Ta5Mo3 (Pmm2)

This crystal was built from Ti5Mo3 (Pmm2) by replacing Ti by Ta.

How was it computed?
Structure relaxed by r2SCAN in our DFT code. Relaxed separately: the hybrid HSE06 (our DFT code) and PBEsol (our DFT code).

Computing times, on virtual CPUs of a shared AMD EPYC server
Method | k-points | One run
r2SCAN (our DFT code) | 11×6×6 | 2.6 min on 1 CPU
PBEsol (our DFT code) | 11×6×6 | 68 s on 1 CPU
OFR2 (VASP) | 11×6×6 | not given
r2SCAN+SOC (our DFT code) | 11×6×6 | 3.2 min on 2 CPUs
HSE06 (our DFT code) | 9×5×5 | 2.2 min on 4 CPUs
One run is the wall time to compute the 8-atom cell from scratch, at fixed geometry with those k-points, plus any analysis of its bands, orbitals and charges, which differs between methods.

The resistivity is only the part that phonons cause in a perfect, ordered crystal, by the Boltzmann equation with harmonic phonons and no thermal expansion. In tests, half of 74 compounds measured 1.1 to 2 times r2SCAN's value, or 1.2 to 2.1 times PBEsol's, in part from their defects. A quarter measured more, carbides often several times as much, and a few about a third less than was computed. Spin-orbit coupling is left out, and can matter with Ta: in tests with Ta, W, Re, Ir and Pt, leaving it out put the resistivity 4 to 36% low. The mean over directions is the inverse of the mean conductivity, and is near a polycrystal's value. HSE06 tends to make a metal's bands too wide and its moments too large, so a GGA is often nearer to measurement.

Where are the atoms?
The crystal is orthorhombic (Pmm2). Its primitive cell in POSCAR format:
Ta5Mo3
1.0
3.2151 0 0
0 6.4582 0
0 0 6.5497
Ta Mo
5 3
Direct
0 0 0.9892
0 0 0.4701
0 0.5 0.995
0.5 0.255 0.7284
0.5 0.745 0.7284
0 0.5 0.4775
0.5 0.2532 0.2369
0.5 0.7468 0.2369

What is known of its stability?
At 0 K, r2SCAN finds no imaginary vibration in a supercell of 128 atoms.

What does the calculation predict?
Property | Method and value
Formation energy (eV/atom) | r2SCAN gives −0.118, HSE06 gives −0.131, PBEsol gives −0.115
Volume per atom (Å³) | r2SCAN gives 17.00, HSE06 gives 16.96, PBEsol gives 16.65
Resistivity from phonons at 300 K (mean over directions), in μΩ cm | r2SCAN gives 9.85, PBEsol gives 8.11
Bulk modulus (GPa) | PBEsol gives 233

It has no band gap in r2SCAN, and the states at the Fermi level are mainly Ta d and Mo d. It has none in HSE06 either.